GeSb7 (R3m)

This crystal was derived from Sb (R-3m) by replacing 12.5% of the Sb by Bi in an ordered pattern, then replacing Bi by Ge.

VASP relaxed the cell in PBE, with PBE PAW potentials (Ge_d, Sb), a 500 eV cutoff, Gaussian smearing of 0.1 eV. A copy was also relaxed with the machine-learned potential MACE-MPA-0.

Computing times, on virtual CPUs of a shared server
Method | k-points | One run
PBE (VASP) | 6×6×6 | 2.3 min on 1 CPU
MACE-MPA-0 | n/a | under 1 s on 1 CPU
One run is the wall time to compute the 8-atom cell from scratch, at fixed geometry with those k-points, plus any analysis of its bands, orbitals and charges, which differs between methods.

The density of states is a broadened average over interpolated bands, and can be 20% or more from the value at the Fermi level itself. PBE: This metal's shear constants change too much with the k-mesh or smearing to give.

data_GeSb7
_symmetry_space_group_name_H-M 'R3m'
_symmetry_Int_Tables_number 160
_cell_length_a 8.512
_cell_length_b 8.512
_cell_length_c 11.77
_cell_angle_alpha 90
_cell_angle_beta 90
_cell_angle_gamma 120
loop_
_atom_site_label
_atom_site_fract_x
_atom_site_fract_y
_atom_site_fract_z
Ge1 0 0 0.2648
Sb1 0.5017 0.0033 0.2703
Sb2 0 0 0.7344
Sb3 0.1754 0.3507 0.0633

Property | PBE | MACE-MPA-0
Formation energy (eV/atom) | 0.049 | 0.045
Volume per atom (Å³) | 30.77 | 31.31
Bulk modulus (GPa) | 32 | 35
Density of states at E_F (states/eV per atom) | 0.32 | n/a
Highest phonon at Γ (cm⁻¹) | 159 | 165

It has no band gap in PBE, and the states at the Fermi level are mainly Sb p. With 8×8×8 k-points in place of 6×6×6, PBE gives a density of states at E_F of 0.29 states/eV per atom.

At 0 K, PBE finds no imaginary vibration at the zone centre. In PBE it is unstable against its elements.